Sr6Al3GaAs8 (P1)

Sr6Al3GaAs8 was built from Sr3Ga2As4 (C2/c) by replacing 75% of the Ga by Al in an ordered pattern.

The geometry is from HSE06 (VASP, 450 eV cutoff). Values from r2SCAN (VASP) and the machine-learned potential PET-OMAD-S+D3(BJ) follow a separate relaxation.

Computing times, on virtual CPUs of a shared AMD EPYC server
Method | k-points | One run
HSE06 (VASP) | 2×2×2 | 7.9 min on 16 CPUs
r2SCAN (VASP) | 3×3×3 | 4 min on 6 CPUs
PET-OMAD-S+D3(BJ) | n/a | under 1 s on 1 CPU
One run is the wall time to compute the 18-atom cell from scratch, at fixed geometry with those k-points, plus any analysis of its bands, orbitals and charges, which differs between methods. Semilocal runs correct the energies, forces and stresses of HSE06 (VASP) for a coarse k-mesh, and a single run's time leaves them out.

The HSE06 k-mesh is coarse, which can put its gap about 0.1 eV off.

The crystal is triclinic (P1). Its primitive cell in POSCAR format:
Sr6Al3GaAs8
1.0
0.0051 -5.2454 6.7811
0.0185 5.2412 6.7778
-6.834 -0.0086 0.056
Al Ga As Sr
3 1 8 6
Direct
0.0825 0.3271 0.5818
0.6704 0.9183 0.9198
0.3278 0.0816 0.0812
0.9167 0.6751 0.4171
0.7938 0.4399 0.4774
0.2077 0.5586 0.5247
0.5582 0.2074 0.0239
0.441 0.792 0.9769
0.0777 0.24 0.9254
0.9218 0.7591 0.0706
0.7592 0.927 0.5773
0.241 0.0761 0.4249
0.9021 0.0976 0.2491
0.0999 0.9003 0.7482
0.7521 0.4916 0.9625
0.2467 0.5069 0.0405
0.5052 0.2491 0.5362
0.4963 0.7523 0.4626

At 0 K, PET-OMAD-S+D3(BJ) finds no imaginary vibration in a supercell of 36 atoms.

Band gap (eV): HSE06 gives 1.74, r2SCAN gives 1.47
Formation energy (eV/atom): HSE06 gives −1.091, r2SCAN gives −1.145, PET-OMAD-S+D3(BJ) gives −0.951
Volume per atom (Å³): HSE06 gives 26.99, r2SCAN gives 27.05, PET-OMAD-S+D3(BJ) gives 25.17
Bulk modulus (GPa): PET-OMAD-S+D3(BJ) gives 50

In HSE06 the valence edge is mainly As p. PBEsol in the program VASP disagrees on the band gap, giving 0.99 eV.